Computed properties of HfNiRu5Zn (Amm2)

This crystal was derived from TiNi6Zn (P-6m2) by replacing Ti by Hf, then replacing 83.3% of the Ni by Ru in an ordered pattern.

How was it computed?
The geometry is from r2SCAN (500 eV cutoff) under symmetry constraints. Values from PBEsol and the machine-learned potential MACE-MPA-0 follow a separate relaxation.

Computing times, on virtual CPUs of a shared AMD EPYC server
Method | k-points | One run
r2SCAN | 8×8×9 | 2.3 min on 1 CPU
PBEsol | 8×8×9 | 83 s on 1 CPU
MACE-MPA-0 | n/a | under 1 s on 1 CPU
One run is the wall time to compute the 8-atom cell from scratch, at fixed geometry with those k-points, plus any analysis of its bands, orbitals and charges, which differs between methods.

The properties listed below are for a state with no moment on Ni. The density of states is a broadened average over interpolated bands, and can be 20% or more from the value at the Fermi level itself.

Where are the atoms?
The crystal is orthorhombic, Amm2 (No. 38), with a = 4.325 Å, b = 5.496 Å, c = 9.455 Å. Its sites are Hf 2a (0, 0, 0.991); Ru 2a (0, 0, 0.495), 4d (0, 0.239, 0.248), 4e (1/2, 0.253, 0.094); Ni 2b (1/2, 0, 0.824); Zn 2b (1/2, 0, 0.340).

What is known of its stability?
At 0 K, PBEsol finds no imaginary vibration at the zone centre. Its r2SCAN energy of mixing from HfNi6Zn and HfRu6Zn in the P-6m2 structure is +12 meV/atom.

What does the calculation predict?
Formation energy (eV/atom): r2SCAN gives −0.006, PBEsol gives 0.013, MACE-MPA-0 gives −0.037
Volume per atom (Å³): r2SCAN gives 14.05, PBEsol gives 13.84, MACE-MPA-0 gives 14.49
Bulk modulus (GPa): r2SCAN gives 234, PBEsol gives 242, MACE-MPA-0 gives 192
Density of states within 0.4 eV of E_F (states/eV per atom): r2SCAN gives 1.03, PBEsol gives 1.08
Shear modulus (GPa): r2SCAN gives 70, PBEsol gives 76, MACE-MPA-0 gives 57

It has no band gap in r2SCAN, and the states at the Fermi level are mainly Ru d.